Relaxed structures: Co2Cu2Al3

One point defect at a time was put into Co2Cu2Al3: Co-on-Al antisite (next to 2 Al, 5 Co and 3 Cu); Al-on-Co antisite (13-fold site). The perfect cell has 35 atoms. Its lattice was held, and the atoms relaxed.

Co2Cu2Al3 (Cm), spin-polarized, relaxed in r2SCAN:
{"group": "Cm", "cell": {"a": 9.099, "b": 3.056, "c": 6.326, "beta": 100.09}, "sites": [["Al", "2a", 0.0854, 0.5, 0.7301], ["Al", "2a", 0.3397, 0.5, 0.5611], ["Al", "2a", 0.4293, 0, 0.2552], ["Co", "2a", 0.127, 0, 0.4349], ["Co", "2a", 0.2145, 0.5, 0.161], ["Cu", "2a", 0.0078, 0, 0.9947], ["Cu", "2a", 0.2961, 0, 0.8629]]}

Co2Cu2Al3 (Cm), spin-polarized, relaxed in PBEsol:
{"group": "Cm", "cell": {"a": 8.997, "b": 3.007, "c": 6.376, "beta": 100.66}, "sites": [["Al", "2a", 0.0835, 0.5, 0.7316], ["Al", "2a", 0.3355, 0.5, 0.5524], ["Al", "2a", 0.4308, 0, 0.2518], ["Co", "2a", 0.1206, 0, 0.4416], ["Co", "2a", 0.217, 0.5, 0.1619], ["Cu", "2a", 0.0138, 0, 0.9988], ["Cu", "2a", 0.2992, 0, 0.8619]]}

A neutral Co-on-Al antisite (next to 2 Al, 5 Co and 3 Cu) in Co2Cu2Al3 (Cm), 35-atom cell, spin-polarized, relaxed in r2SCAN:
35
Lattice="-4.2277 -1.528 5.7228 4.7923 -1.528 6.9157 4.51 7.6401 0.5965" pbc="T T T"
Co 2.638 3.098 1.342
Al 0.738 1.543 1.72
Co -0.979 0.007 2.61
Co 3.503 4.593 3.205
Al 1.581 -0.007 3.736
Al 1.602 3.088 3.745
Al -0.544 1.517 4.548
Al 3.953 -0.002 5.026
Cu -2.399 -0.008 5.116
Al 3.959 3.079 5.147
Al 3.953 6.109 5.107
Cu 2.078 1.511 5.683
Cu 2.071 4.622 5.672
Cu 0.243 -0.093 6.345
Cu 6.563 3.04 6.267
Cu 0.232 3.087 6.282
Cu 6.627 6.117 6.294
Cu 4.7 -1.5 6.867
Cu 4.71 1.461 6.852
Cu 4.766 4.687 6.948
Co -1.63 -1.532 7.05
Co 2.912 3.038 7.645
Co 2.859 -0.018 7.667
Al 0.969 1.519 8.02
Al 1.005 4.586 8.023
Co 1.047 -1.523 8.242
Co 7.381 4.577 8.252
Al 5.46 3.044 8.597
Co -0.81 0.019 8.855
Co 3.709 4.569 9.448
Co 3.761 1.507 9.504
Al 1.89 -0.049 10.036
Al 1.875 3.037 10.05
Al 6.408 4.626 10.606
Al 4.233 3.053 11.402

A neutral Co-on-Al antisite (next to 2 Al, 5 Co and 3 Cu) in Co2Cu2Al3 (Cm), 35-atom cell, spin-polarized, relaxed in PBEsol:
35
Lattice="-4.1507 -1.5036 5.7489 4.7609 -1.5036 6.9886 4.4558 7.518 0.6198" pbc="T T T"
Co 2.606 2.997 1.378
Al 0.713 1.509 1.691
Co -0.908 0.013 2.674
Co 3.517 4.513 3.29
Al 1.624 -0.01 3.706
Al 1.621 3.022 3.738
Al -0.514 1.459 4.6
Cu -2.396 -0.016 5.141
Al 3.947 -0.001 5.066
Al 3.929 3.063 5.237
Al 3.932 6.014 5.189
Cu 2.055 1.481 5.731
Cu 2.016 4.562 5.715
Cu 0.183 3.021 6.321
Cu 6.483 2.967 6.342
Cu 0.233 -0.097 6.443
Cu 6.552 6.048 6.37
Cu 4.599 -1.465 6.925
Cu 4.59 1.438 6.924
Co -1.577 -1.529 7.141
Cu 4.739 4.622 7.054
Co 2.827 -0.026 7.739
Co 2.906 3.059 7.716
Al 0.981 4.518 8.034
Al 1.013 1.528 8.052
Co 1.099 -1.496 8.304
Co 7.297 4.519 8.323
Al 5.445 2.963 8.65
Co -0.673 0.049 8.991
Co 3.791 1.475 9.638
Co 3.791 4.468 9.592
Al 1.921 -0.033 10.08
Al 1.921 3.004 10.091
Al 6.396 4.54 10.659
Al 4.224 2.997 11.518

A neutral Al-on-Co antisite (13-fold site) in Co2Cu2Al3 (Cm), 35-atom cell, spin-polarized, relaxed in r2SCAN:
35
Lattice="-4.2277 -1.528 5.7228 4.7923 -1.528 6.9157 4.51 7.6401 0.5965" pbc="T T T"
Co 2.692 3.091 1.341
Al 0.815 1.627 1.655
Al -1.15 0.016 2.417
Co 3.498 4.613 3.182
Al 1.628 0.012 3.749
Al 1.6 3.065 3.749
Al -0.559 1.578 4.586
Cu -2.432 -0.028 5.004
Al 3.948 -0.037 5.102
Al 3.921 3.117 5.149
Al 3.978 6.068 5.147
Cu 2.092 1.541 5.68
Cu 2.086 4.614 5.704
Cu 0.245 -0.024 6.252
Cu 0.245 3.12 6.295
Cu 6.553 3.07 6.291
Cu 6.599 6.09 6.308
Cu 4.721 1.494 6.807
Cu 4.728 4.604 6.957
Co -1.606 -1.492 7.107
Cu 9.238 6.091 7.524
Co 2.894 0.03 7.663
Co 2.951 3.001 7.692
Al 0.987 1.544 7.98
Al 1.122 4.519 8.035
Al 0.992 -1.496 8.057
Co 7.365 4.541 8.301
Al 5.481 2.976 8.589
Co -0.741 0.043 8.928
Co 3.763 1.468 9.507
Co 3.782 4.548 9.518
Al 1.895 3.037 10.05
Al 1.754 0.109 10.087
Al 6.29 4.463 10.644
Al 4.195 3.028 11.449

A neutral Al-on-Co antisite (13-fold site) in Co2Cu2Al3 (Cm), 35-atom cell, spin-polarized, relaxed in PBEsol:
35
Lattice="-4.1507 -1.5036 5.7489 4.7609 -1.5036 6.9886 4.4558 7.518 0.6198" pbc="T T T"
Co 2.655 3.102 1.348
Al 0.81 1.642 1.659
Al -1.119 0.018 2.415
Co 3.573 4.508 3.312
Al 1.723 0.025 3.72
Al 1.614 3.039 3.751
Al -0.52 1.547 4.64
Cu -2.378 -0.067 5.008
Al 3.954 -0.079 5.098
Al 4.014 6 5.155
Al 3.885 3.07 5.258
Cu 2.069 1.471 5.718
Cu 2.097 4.606 5.771
Cu 0.181 -0.035 6.314
Cu 6.442 3.023 6.36
Cu 0.268 3.108 6.359
Cu 6.499 6.013 6.397
Cu 4.647 1.39 6.828
Cu 4.662 -1.503 7.039
Cu 4.591 4.571 7.053
Co -1.596 -1.423 7.18
Co 2.941 2.868 7.724
Co 2.853 0.035 7.773
Al 0.973 1.514 7.987
Al 0.944 -1.467 8.134
Al 1.187 4.439 8.1
Co 7.27 4.463 8.388
Al 5.395 2.903 8.595
Co -0.625 0.147 9.085
Co 3.853 1.462 9.736
Co 3.831 4.369 9.652
Al 1.792 0.151 10.127
Al 1.942 2.954 10.087
Al 6.286 4.32 10.681
Al 4.171 2.997 11.61
